Tetragonal AgBiVO4 from first principles

The starting structure is that of LiMnSbO4 (P4322), with Mn replaced by V, Sb replaced by Bi, and Li replaced by Ag.

VASP relaxed the atoms and the lattice in PBE+U, with PBE PAW potentials (O, V_pv, Ag, Bi), a 520 eV cutoff, Gaussian smearing of 0.05 eV, U = 3.25 eV on V d and 4×4×3 k-points along the computed cell's own vectors. r2SCAN was run once at that geometry, with no U, from the same starting spins. The spins are collinear and spin–orbit coupling is left out, so no moment has an orbital part. An atom's moment is the part within a sphere round it, so the atoms' moments needn't add up to the cell's. In a test, such moments on V to Ni lay typically 0.2 to 0.4 μB from measured ordered moments. In a test, a search of spin orders like the one below ended with antiparallel spins for three in four known antiferromagnets, and with parallel ones for seven in eight ferromagnets.

Computing times, on virtual CPUs of a shared Intel Xeon server
Method | k-points | Work | Runs | Total CPU time
PBE+U (VASP) | 4×4×3 | 1 cell of 28 atoms, relaxed | 13 | 17 h
r2SCAN (VASP) | 4×4×3 | 1 cell of 28 atoms, fixed geometry | 1 | 70 min
A total includes any relaxation, mostly from another method's geometry, and further runs for band edges, spin states, other properties or references, whose cells and meshes can differ.

The PBE+U formation energy is against the pure elements, each relaxed by the same method but with no U on V. It includes the fitted corrections of Wang et al. (2021) that the Materials Project uses: −0.687 eV for each O and −1.700 eV for each V. In a test on known compounds, such values lay typically 0.05 eV per atom from measured enthalpies, and over 0.18 in one case of ten. It doesn't show whether the crystal is stable against other compounds.

Property | Method and value
Net spin moment of the 28-atom cell | PBE+U gives 4.00 μB, r2SCAN gives 3.99 μB
Formation energy | PBE+U gives −1.601 eV/atom
Volume | PBE+U gives 14.87 Å³ per atom

In PBE+U the state given has parallel spins, and a gap at the computed k-points. Its spins started with sizes of 3 μB on V. The crystal was first relaxed from a start with parallel spins, and two other patterns of signs were then tried at that geometry. The first state is the one given. The nearest other had antiparallel spins that don't cancel, with a net moment of 2.00 μB for this cell, and lay 2 meV per atom of V above it. So small a difference leaves the true order open. The relaxation kept the symmetry of the atoms and their starting spins. Any distortions of under 0.02 Å were then averaged out.

The crystal is tetragonal, P4322 (No. 95), with a = 6.702 Å, c = 9.268 Å. These and the sites are of the conventional cell, and the computed one has 28 atoms.

Element | Site | Position | Spin moment in PBE+U (μB) | Spin moment in r2SCAN (μB)
O | 8d | 0.2705, 0.0423, 0.0131 | −0.01 | −0.01
O | 8d | 0.2569, 0.4868, 0.0033 | −0.03 | −0.04
V | 4c | 0.2755, 0.2755, 0.1250 | 1.01 | 0.96
Ag | 4a | 0, 0.8114, 0 | 0.01 | 0.02
Bi | 4b | 1/2, 0.8031, 0 | 0.02 | 0.04